Relaxed structures: Si2GeO6

Biaxial strain was applied to Si2GeO6 in the (001) plane. Positive strain is tensile. Indices refer to the conventional cell of the ordered crystal (C2). On the hexagonal axes of the simpler crystal in which Ge and Si aren't told apart, (001) is of the type {0001}. The atoms and the rest of the lattice relaxed, so that the only stress is the imposed one.

Si2GeO6 (C2), relaxed in vdW-DF-C09 (SIESTA):
{"group": "C2", "cell": {"a": 8.391, "b": 4.745, "c": 5.451, "beta": 90.36}, "sites": [["Ge", "2a", 0, 0.551, 0], ["O", "4c", 0.0467, 0.3338, 0.7463], ["O", "4c", 0.1551, 0.7756, 0.1007], ["O", "4c", 0.2074, 0.8918, 0.5798], ["Si", "4c", 0.2241, 0.2233, 0.6629]]}

Si2GeO6 (C2), +0.8% biaxial strain in the (001) plane, relaxed in r2SCAN (VASP):
{"group": "C2", "cell": {"a": 8.719, "b": 4.942, "c": 5.48, "beta": 90.64}, "sites": [["Ge", "2a", 0, 0.5339, 0], ["O", "4c", 0.0664, 0.3305, 0.7649], ["O", "4c", 0.1448, 0.7406, 0.1145], ["O", "4c", 0.2131, 0.9299, 0.5545], ["Si", "4c", 0.2308, 0.2322, 0.663]]}

Si2GeO6 (C2), +0.8% biaxial strain in the (001) plane, relaxed in PBEsol (GPAW):
{"group": "C2", "cell": {"a": 8.726, "b": 4.961, "c": 5.505, "beta": 90.72}, "sites": [["Ge", "2a", 0, 0.5349, 0], ["O", "4c", 0.062, 0.3301, 0.7595], ["O", "4c", 0.1475, 0.7458, 0.1089], ["O", "4c", 0.2116, 0.9252, 0.5581], ["Si", "4c", 0.2297, 0.2315, 0.6631]]}

Si2GeO6 (C2), +0.8% biaxial strain in the (001) plane, relaxed in vdW-DF-C09 (SIESTA):
{"group": "C2", "cell": {"a": 8.452, "b": 4.791, "c": 5.433, "beta": 90.42}, "sites": [["Ge", "2a", 0, 0.5491, 0], ["O", "4c", 0.0485, 0.3332, 0.7472], ["O", "4c", 0.1542, 0.7719, 0.1005], ["O", "4c", 0.208, 0.8962, 0.578], ["Si", "4c", 0.2246, 0.2241, 0.663]]}

Si2GeO6 (C2), +1.6% biaxial strain in the (001) plane, relaxed in r2SCAN (VASP):
{"group": "C2", "cell": {"a": 8.789, "b": 4.981, "c": 5.465, "beta": 90.72}, "sites": [["Ge", "2a", 0, 0.5316, 0], ["O", "4c", 0.0685, 0.3289, 0.767], ["O", "4c", 0.1434, 0.7372, 0.1154], ["O", "4c", 0.2137, 0.9348, 0.5513], ["Si", "4c", 0.2316, 0.2334, 0.6632]]}

Si2GeO6 (C2), +1.6% biaxial strain in the (001) plane, relaxed in PBEsol (GPAW):
{"group": "C2", "cell": {"a": 8.795, "b": 5.001, "c": 5.489, "beta": 90.8}, "sites": [["Ge", "2a", 0, 0.5329, 0], ["O", "4c", 0.064, 0.3285, 0.7614], ["O", "4c", 0.1461, 0.7426, 0.1097], ["O", "4c", 0.2123, 0.9299, 0.5553], ["Si", "4c", 0.2305, 0.2326, 0.6634]]}

Si2GeO6 (C2), +1.6% biaxial strain in the (001) plane, relaxed in vdW-DF-C09 (SIESTA):
{"group": "C2", "cell": {"a": 8.519, "b": 4.829, "c": 5.414, "beta": 90.51}, "sites": [["Ge", "2a", 0, 0.5475, 0], ["O", "4c", 0.0503, 0.3324, 0.748], ["O", "4c", 0.1533, 0.7687, 0.1002], ["O", "4c", 0.2088, 0.9002, 0.5764], ["Si", "4c", 0.2252, 0.225, 0.6633]]}

Si2GeO6 (C2), +2.4% biaxial strain in the (001) plane, relaxed in r2SCAN (VASP):
{"group": "C2", "cell": {"a": 8.858, "b": 5.02, "c": 5.448, "beta": 90.77}, "sites": [["Ge", "2a", 0, 0.5294, 0], ["O", "4c", 0.0707, 0.3272, 0.7695], ["O", "4c", 0.1419, 0.734, 0.1167], ["O", "4c", 0.2144, 0.9396, 0.5483], ["Si", "4c", 0.2325, 0.2345, 0.6635]]}

Si2GeO6 (C2), +2.4% biaxial strain in the (001) plane, relaxed in vdW-DF-C09 (SIESTA):
{"group": "C2", "cell": {"a": 8.586, "b": 4.867, "c": 5.395, "beta": 90.58}, "sites": [["Ge", "2a", 0, 0.546, 0], ["O", "4c", 0.0523, 0.3315, 0.7492], ["O", "4c", 0.1521, 0.7659, 0.1002], ["O", "4c", 0.2096, 0.9038, 0.575], ["Si", "4c", 0.2258, 0.2259, 0.6635]]}

Si2GeO6 (C2), +2.4% biaxial strain in the (001) plane, other dimensions held, relaxed in r2SCAN (VASP):
{"group": "C2", "cell": {"a": 8.858, "b": 5.02, "c": 5.495, "beta": 90.59}, "sites": [["Ge", "2a", 0, 0.5285, 0], ["O", "4c", 0.0721, 0.3269, 0.7717], ["O", "4c", 0.1407, 0.7326, 0.1198], ["O", "4c", 0.2145, 0.9413, 0.5466], ["Si", "4c", 0.2334, 0.235, 0.6633]]}

Si2GeO6 (C2), +2.4% biaxial strain in the (001) plane, other dimensions held, relaxed in vdW-DF-C09 (SIESTA):
{"group": "C2", "cell": {"a": 8.586, "b": 4.867, "c": 5.454, "beta": 90.39}, "sites": [["Ge", "2a", 0, 0.5447, 0], ["O", "4c", 0.0534, 0.3321, 0.7508], ["O", "4c", 0.1514, 0.7642, 0.1027], ["O", "4c", 0.2095, 0.905, 0.5734], ["Si", "4c", 0.2268, 0.2264, 0.6634]]}
